Relaxed structures: Zn6SSe3Te2

One point defect at a time was put into Zn6SSe3Te2: Zn vacancy (site 5 of 6); Te vacancy (site 1 of 2); Te vacancy (site 2 of 2). The perfect cell has 36 atoms. Its lattice was held, and the atoms relaxed.

A neutral Zn vacancy (site 5 of 6) in Zn6SSe3Te2 (P3m1), 36-atom cell, spin-polarized, relaxed in PBE (Quantum ESPRESSO):
{"group": "P31m", "cell": {"a": 7.15, "c": 20.211}, "sites": [["S", "3c", 0, 0.359, 0.7817], ["Se", "1a", 0, 0, 0.1232], ["Se", "1a", 0, 0, 0.6338], ["Se", "2b", "1/3", "2/3", 0.1221], ["Se", "2b", "1/3", "2/3", 0.6279], ["Se", "3c", 0, 0.6674, 0.4685], ["Te", "3c", 0, 0.334, 0.2975], ["Te", "3c", 0, 0.6705, 0.9509], ["Zn", "1a", 0, 0, 0.245], ["Zn", "2b", "1/3", "2/3", 0.244], ["Zn", "2b", "1/3", "2/3", 0.7532], ["Zn", "3c", 0, 0.3335, 0.4322], ["Zn", "3c", 0, 0.3361, 0.8919], ["Zn", "3c", 0, 0.6677, 0.0827], ["Zn", "3c", 0, 0.6743, 0.5951]]}

A neutral Te vacancy (site 1 of 2) in Zn6SSe3Te2 (P3m1), 36-atom cell, relaxed in PBE (Quantum ESPRESSO):
35
Lattice="0 7.1505 0 -6.1925 3.5752 0 0 0 20.211" pbc="T T T"
Zn -0.013 4.711 1.677
Zn -4.101 4.79 1.77
Zn -2.118 8.365 1.77
Se -0.013 7.152 2.473
Se -2.045 3.572 2.571
Se -4.174 7.148 2.571
Zn -0.013 6.968 4.915
Zn -1.287 3.43 5.08
Zn -4.933 7.005 5.08
Te -3.963 2.376 5.868
Te -2.256 5.951 5.868
Zn -4.152 2.424 8.474
Zn -2.068 5.999 8.474
Zn -0.013 2.423 9.082
Se -2.101 1.216 9.405
Se -4.119 4.791 9.405
Se -0.013 4.836 9.399
Zn -2.093 1.213 11.917
Zn -4.127 4.788 11.917
Zn -0.013 4.819 11.917
Se -0.013 0.038 12.7
Se -2.069 3.602 12.697
Se -4.15 7.177 12.697
Zn -0.013 0.023 15.21
Zn -2.074 3.595 15.208
Zn -4.145 7.17 15.208
S -4.139 2.405 15.842
S -2.081 5.98 15.842
S -0.013 2.399 15.855
Zn -4.128 2.402 18.207
Zn -0.013 2.381 18.226
Zn -2.091 5.977 18.207
Te -0.013 4.783 19.222
Te -4.135 4.774 19.277
Te -2.084 8.349 19.277

A neutral Te vacancy (site 2 of 2) in Zn6SSe3Te2 (P3m1), 36-atom cell, relaxed in PBE (Quantum ESPRESSO):
35
Lattice="0 7.1505 0 -6.1925 3.5752 0 0 0 20.211" pbc="T T T"
Zn -2.08 1.226 1.502
Zn -6.188 8.376 1.502
Zn -4.134 4.8 2.135
Se -0.03 0.018 2.436
Se -2.045 3.593 2.436
Se -4.134 7.215 2.43
Zn -0.02 0.017 4.929
Zn -2.055 3.592 4.929
Zn -4.134 7.198 4.928
Te -4.134 2.42 5.97
Te -6.188 5.98 5.966
Te -2.08 5.98 5.966
Zn -4.134 2.399 8.66
Zn -0.002 2.398 8.657
Zn -2.073 5.973 8.657
Se -2.067 1.207 9.434
Se -4.134 4.778 9.444
Se -0.008 4.783 9.434
Zn -2.057 1.204 11.938
Zn -0.018 4.779 11.938
Zn -4.134 4.763 11.951
Se -2.065 3.577 12.737
Se -4.134 7.162 12.683
Se -0.01 7.153 12.737
Zn -4.134 7.084 15.166
Zn -2.035 3.597 15.256
Zn -0.04 7.172 15.256
S -4.134 2.392 15.841
S -6.164 5.952 15.901
S -2.104 5.952 15.901
Zn -4.134 9.35 18.157
Zn -5.41 5.828 18.275
Zn -2.857 5.828 18.275
Te -1.891 1.188 19.11
Te -0.184 4.764 19.11
